Relaxed structures: InGa3Se2S2

In InGa3Se2S2, one Ga atom in 12 (next to 1 Ga and 3 Se) was replaced by Si, Sn or Pb. All runs used one cell of 32 atoms, in which the atoms and the lattice relaxed.

Si substituting for Ga (next to 1 Ga and 3 Se) in InGa3Se2S2 (P3m1), 1 in 12, relaxed in PBE+D3(BJ) (VASP):
{"group": "P3m1", "cell": {"a": 7.512, "c": 15.621}, "sites": [["Ga", "1a", 0, 0, 0.9217], ["Ga", "1b", "1/3", "2/3", 0.5865], ["Ga", "3d", 0.0062, 0.5031, 0.9169], ["Ga", "3d", 0.0138, 0.5069, 0.0723], ["Ga", "3d", 0.335, 0.1675, 0.5862], ["In", "1b", "1/3", "2/3", 0.4191], ["In", "3d", 0.335, 0.1675, 0.4184], ["S", "1b", "1/3", "2/3", 0.8489], ["S", "1c", "2/3", "1/3", 0.335], ["S", "3d", 0.1667, 0.3333, 0.3379], ["S", "3d", 0.3301, 0.165, 0.8579], ["Se", "1b", "1/3", "2/3", 0.1564], ["Se", "1c", "2/3", "1/3", 0.6636], ["Se", "3d", 0.1663, 0.3327, 0.6616], ["Se", "3d", 0.3256, 0.1628, 0.1456], ["Si", "1a", 0, 0, 0.078]]}

Sn substituting for Ga (next to 1 Ga and 3 Se) in InGa3Se2S2 (P3m1), 1 in 12, relaxed in PBE+D3(BJ) (VASP):
{"group": "P3m1", "cell": {"a": 7.555, "c": 15.77}, "sites": [["Ga", "1a", 0, 0, 0.9012], ["Ga", "1b", "1/3", "2/3", 0.5862], ["Ga", "3d", 0.0038, 0.5019, 0.918], ["Ga", "3d", 0.0043, 0.5021, 0.0737], ["Ga", "3d", 0.3326, 0.1663, 0.5865], ["In", "1b", "1/3", "2/3", 0.4196], ["In", "3d", 0.3324, 0.1662, 0.4203], ["S", "1b", "1/3", "2/3", 0.854], ["S", "1c", "2/3", "1/3", 0.3414], ["S", "3d", 0.1664, 0.3327, 0.3401], ["S", "3d", 0.3401, 0.17, 0.8522], ["Se", "1b", "1/3", "2/3", 0.1507], ["Se", "1c", "2/3", "1/3", 0.6602], ["Se", "3d", 0.1667, 0.3334, 0.6612], ["Se", "3d", 0.3489, 0.1745, 0.1534], ["Sn", "1a", 0, 0, 0.0704]]}

Pb substituting for Ga (next to 1 Ga and 3 Se) in InGa3Se2S2 (P3m1), 1 in 12, spin-polarized, relaxed in PBE+D3(BJ) (VASP):
{"group": "P3m1", "cell": {"a": 7.588, "c": 15.86}, "sites": [["Ga", "1a", 0, 0, 0.8908], ["Ga", "1b", "1/3", "2/3", 0.5862], ["Ga", "3d", 0.3317, 0.1658, 0.5862], ["Ga", "3d", 0.5014, 0.0029, 0.9192], ["Ga", "3d", 0.5031, 0.0062, 0.0754], ["In", "1b", "1/3", "2/3", 0.4201], ["In", "3d", 0.3307, 0.1653, 0.4209], ["Pb", "1a", 0, 0, 0.0676], ["S", "1b", "1/3", "2/3", 0.8591], ["S", "1c", "2/3", "1/3", 0.3452], ["S", "3d", 0.1667, 0.3333, 0.3415], ["S", "3d", 0.3501, 0.175, 0.8487], ["Se", "1b", "1/3", "2/3", 0.1446], ["Se", "1c", "2/3", "1/3", 0.6583], ["Se", "3d", 0.1667, 0.3334, 0.6606], ["Se", "3d", 0.3557, 0.1779, 0.1569]]}
